Relaxed structures: Mo2AlC

One point defect at a time was put into Mo2AlC: Al vacancy; N interstitial. The perfect cell has 32 atoms. Its lattice was held, and the atoms relaxed.

A neutral Al vacancy in Mo2AlC (P63/mmc), 32-atom cell, relaxed in PBE (VASP):
{"group": "P-6m2", "cell": {"a": 6.041, "c": 13.521}, "sites": [["Al", "1d", "1/3", "2/3", 0.5], ["Al", "3j", 0.1683, 0.3365, 0], ["Al", "3k", 0.3334, 0.1667, 0.5], ["C", "2g", 0, 0, 0.2466], ["C", "6n", 0.5001, 0.0003, 0.2488], ["Mo", "2h", "1/3", "2/3", 0.1608], ["Mo", "2i", "2/3", "1/3", 0.3378], ["Mo", "6n", 0.1665, 0.333, 0.3385], ["Mo", "6n", 0.3318, 0.1659, 0.1603]]}

A neutral N interstitial in Mo2AlC (P63/mmc), 32-atom cell, relaxed in PBE (VASP):
{"group": "P-6m2", "cell": {"a": 6.041, "c": 13.521}, "sites": [["Al", "1a", 0, 0, 0], ["Al", "1f", "2/3", "1/3", 0.5], ["Al", "3j", 0.5015, 0.003, 0], ["Al", "3k", 0.1791, 0.3582, 0.5], ["C", "2h", "1/3", "2/3", 0.249], ["C", "6n", 0.3281, 0.1641, 0.2495], ["Mo", "2g", 0, 0, 0.3396], ["Mo", "2i", "2/3", "1/3", 0.1629], ["Mo", "6n", 0.1666, 0.3332, 0.1597], ["Mo", "6n", 0.501, 0.0021, 0.3374], ["N", "1b", 0, 0, 0.5]]}
